Relaxed structures: In4GaAs5

In In4GaAs5, a fraction x of the In atoms was replaced by Al. Every composition used one cell of 20 atoms with 8 of these sites, and the atoms and the lattice relaxed.

Al4GaAs5 (Cm), relaxed in PBEsol (VASP):
{"group": "Cm", "cell": {"a": 6.945, "b": 4.026, "c": 16.523, "beta": 97.94}, "sites": [["Al", "2a", 0.1504, 0, 0.4501], ["Al", "2a", 0.2501, 0.5, 0.25], ["Al", "2a", 0.3502, 0, 0.0498], ["Al", "2a", 0.4499, 0.5, 0.8495], ["As", "2a", 0.0997, 0.5, 0.8], ["As", "2a", 0.1999, 0, 0.6002], ["As", "2a", 0.3002, 0.5, 0.4003], ["As", "2a", 0.3998, 0, 0.2001], ["As", "2a", 0.4999, 0.5, 0.9998], ["Ga", "2a", 0.05, 0.5, 0.6501]]}
